Relaxed structures: PbRuO4

Hydrostatic pressure was applied to PbRuO4. The atoms and the lattice relaxed at each pressure.

PbRuO4 (Cmmm), spin-polarized, unstable to distortion according to a learned potential, relaxed in PBE (VASP):
{"group": "Cmmm", "cell": {"a": 6.873, "b": 6.926, "c": 3.276}, "sites": [["O", "4h", 0.2134, 0, 0.5], ["O", "4i", 0, 0.3289, 0], ["Pb", "2a", 0, 0, 0], ["Ru", "2c", 0, 0.5, 0.5]]}

PbRuO4 (Cmmm), at 4 GPa, spin-polarized, relaxed in PBE (VASP):
{"group": "Cmmm", "cell": {"a": 6.799, "b": 6.813, "c": 3.27}, "sites": [["O", "4h", 0.2124, 0, 0.5], ["O", "4i", 0, 0.3273, 0], ["Pb", "2a", 0, 0, 0], ["Ru", "2c", 0, 0.5, 0.5]]}

PbRuO4 (Cmmm), at 8 GPa, spin-polarized, relaxed in PBE (VASP):
{"group": "Cmmm", "cell": {"a": 6.721, "b": 6.734, "c": 3.264}, "sites": [["O", "4g", 0.1739, 0.5, 0], ["O", "4j", 0, 0.2116, 0.5], ["Pb", "2a", 0, 0, 0], ["Ru", "2c", 0, 0.5, 0.5]]}

PbRuO4 (Cmmm), at 12 GPa, spin-polarized, relaxed in PBE (VASP):
{"group": "Cmmm", "cell": {"a": 6.648, "b": 6.678, "c": 3.256}, "sites": [["O", "4g", 0.1746, 0.5, 0], ["O", "4j", 0, 0.2109, 0.5], ["Pb", "2a", 0, 0, 0], ["Ru", "2c", 0, 0.5, 0.5]]}
